Crystal record: Y6Fe4Pd13 (Im-3m)

The starting structure is that of Y6Pt13Al4 (Im-3m), with Al replaced by Fe, and Pt replaced by Pd.

VASP relaxed the atoms and the lattice in PBE, with PBE PAW potentials (Fe_pv, Y_sv, Pd), a 520 eV cutoff, Gaussian smearing of 0.1 eV and 4×4×4 k-points along the computed cell's own vectors. The spins are collinear and spin–orbit coupling is left out, so no moment has an orbital part. An atom's moment is the part within a sphere round it, so the atoms' moments needn't add up to the cell's. In a test, such moments on V to Ni lay typically 0.2 to 0.4 μB from measured ordered moments. In a test, a search of spin orders like the one below ended with antiparallel spins for three in four known antiferromagnets, and with parallel ones for seven in eight ferromagnets.

Computing times, on virtual CPUs of a shared server
Method | k-points | Work | Runs | Total CPU time
PBE (VASP) | 4×4×4 | 1 cell of 23 atoms, relaxed | 4 | 3.8 h
A total includes any relaxation, mostly from another method's geometry, and further runs for band edges, spin states, other properties or references, whose cells and meshes can differ.

The PBE formation energy is against the pure elements, each relaxed by the same method, and has no fitted corrections. In a test on known compounds, such values lay typically 0.05 eV per atom from measured enthalpies, and over 0.18 in one case of ten. It doesn't show whether the crystal is stable against other compounds.

The crystal is cubic, Im-3m (No. 229), with a = 9.503 Å. These and the sites are of the conventional cell, and the computed one has 23 atoms.

Element | Site | Position | Spin moment in PBE (μB)
Fe | 8c | 1/4, 1/4, 1/4 | 3.02
Y | 12e | 0, 0, 0.2990 | −0.06
Pd | 24h | 0, 0.3259, 0.3259 | 0.14
Pd | 2a | 0, 0, 0 | −0.03

Net spin moment of the 23-atom cell: PBE gives 13.24 μB
Formation energy: PBE gives −0.592 eV/atom
Volume: PBE gives 18.66 Å³ per atom

In PBE the state given has parallel spins, and no gap or one of under 0.1 eV. Its spins started with sizes of 3 μB on Fe. The crystal was first relaxed from a start with parallel spins, and two other patterns of signs were then tried at that geometry. The first state is the one given. The nearest other had antiparallel spins that don't cancel, with a net moment of 6.60 μB for this cell, and lay 20 meV per atom of Fe above it. An order that wasn't tried may lie lower. The relaxation kept the symmetry of the atoms and their starting spins. Any distortions of under 0.02 Å were then averaged out.